Relaxed structures: TiPtSn

In TiPtSn, a fraction x of the Sn atoms was replaced by Si. Every composition used one cell of 12 atoms with 4 of these sites, and the atoms and the lattice relaxed.

TiPtSn (F-43m), relaxed in r2SCAN (VASP):
{"group": "F-43m", "cell": {"a": 6.193}, "sites": [["Pt", "4d", 0.25, 0.25, 0.75], ["Sn", "4b", 0, 0, 0.5], ["Ti", "4a", 0, 0, 0]]}

TiPtSn (F-43m), relaxed in LDA (ABINIT):
{"group": "F-43m", "cell": {"a": 6.108}, "sites": [["Pt", "4d", 0.25, 0.25, 0.75], ["Sn", "4b", 0, 0, 0.5], ["Ti", "4a", 0, 0, 0]]}

TiPtSn (F-43m), relaxed in TM (VASP):
{"group": "F-43m", "cell": {"a": 6.162}, "sites": [["Pt", "4d", 0.25, 0.25, 0.75], ["Sn", "4b", 0, 0, 0.5], ["Ti", "4a", 0, 0, 0]]}

Ti4Pt4Sn3Si (P-43m), relaxed in PBEsol (VASP):
{"group": "P-43m", "cell": {"a": 6.076}, "sites": [["Pt", "4e", 0.2609, 0.2609, 0.7391], ["Si", "1b", 0.5, 0.5, 0.5], ["Sn", "3d", 0, 0, 0.5], ["Ti", "1a", 0, 0, 0], ["Ti", "3c", 0, 0.5, 0.5]]}

Ti4Pt4Sn3Si (P-43m), relaxed in LDA (ABINIT):
{"group": "P-43m", "cell": {"a": 6.031}, "sites": [["Pt", "4e", 0.261, 0.261, 0.739], ["Si", "1b", 0.5, 0.5, 0.5], ["Sn", "3d", 0, 0, 0.5], ["Ti", "1a", 0, 0, 0], ["Ti", "3c", 0, 0.5, 0.5]]}

Ti4Pt4Sn3Si (P-43m), relaxed in TM (VASP):
{"group": "P-43m", "cell": {"a": 6.083}, "sites": [["Pt", "4e", 0.2609, 0.2609, 0.7391], ["Si", "1b", 0.5, 0.5, 0.5], ["Sn", "3d", 0, 0, 0.5], ["Ti", "1a", 0, 0, 0], ["Ti", "3c", 0, 0.5, 0.5]]}

Ti2Pt2SnSi (P-4m2), relaxed in PBEsol (VASP):
{"group": "P-4m2", "cell": {"a": 4.232, "c": 6.024}, "sites": [["Pt", "2g", 0, 0.5, 0.2686], ["Si", "1d", 0, 0, 0.5], ["Sn", "1b", 0.5, 0.5, 0], ["Ti", "1a", 0, 0, 0], ["Ti", "1c", 0.5, 0.5, 0.5]]}

Ti2Pt2SnSi (P-4m2), relaxed in LDA (ABINIT):
{"group": "P-4m2", "cell": {"a": 4.201, "c": 5.982}, "sites": [["Pt", "2g", 0, 0.5, 0.2689], ["Si", "1d", 0, 0, 0.5], ["Sn", "1b", 0.5, 0.5, 0], ["Ti", "1a", 0, 0, 0], ["Ti", "1c", 0.5, 0.5, 0.5]]}

Ti2Pt2SnSi (P-4m2), relaxed in TM (VASP):
{"group": "P-4m2", "cell": {"a": 4.238, "c": 6.027}, "sites": [["Pt", "2g", 0, 0.5, 0.2683], ["Si", "1d", 0, 0, 0.5], ["Sn", "1b", 0.5, 0.5, 0], ["Ti", "1a", 0, 0, 0], ["Ti", "1c", 0.5, 0.5, 0.5]]}

Ti4Pt4SnSi3 (P-43m), relaxed in PBEsol (VASP):
{"group": "P-43m", "cell": {"a": 5.92}, "sites": [["Pt", "4e", 0.2582, 0.2582, 0.2582], ["Si", "3c", 0, 0.5, 0.5], ["Sn", "1a", 0, 0, 0], ["Ti", "1b", 0.5, 0.5, 0.5], ["Ti", "3d", 0, 0, 0.5]]}

Ti4Pt4SnSi3 (P-43m), relaxed in LDA (ABINIT):
{"group": "P-43m", "cell": {"a": 5.878}, "sites": [["Pt", "4e", 0.2583, 0.2583, 0.2583], ["Si", "3c", 0, 0.5, 0.5], ["Sn", "1a", 0, 0, 0], ["Ti", "1b", 0.5, 0.5, 0.5], ["Ti", "3d", 0, 0, 0.5]]}

Ti4Pt4SnSi3 (P-43m), relaxed in TM (VASP):
{"group": "P-43m", "cell": {"a": 5.927}, "sites": [["Pt", "4e", 0.258, 0.258, 0.258], ["Si", "3c", 0, 0.5, 0.5], ["Sn", "1a", 0, 0, 0], ["Ti", "1b", 0.5, 0.5, 0.5], ["Ti", "3d", 0, 0, 0.5]]}

TiPtSi (F-43m), relaxed in LDA (ABINIT):
{"group": "F-43m", "cell": {"a": 5.799}, "sites": [["Pt", "4d", 0.25, 0.25, 0.75], ["Si", "4b", 0, 0, 0.5], ["Ti", "4a", 0, 0, 0]]}

TiPtSi (F-43m), relaxed in TM (VASP):
{"group": "F-43m", "cell": {"a": 5.846}, "sites": [["Pt", "4d", 0.25, 0.25, 0.75], ["Si", "4b", 0, 0, 0.5], ["Ti", "4a", 0, 0, 0]]}
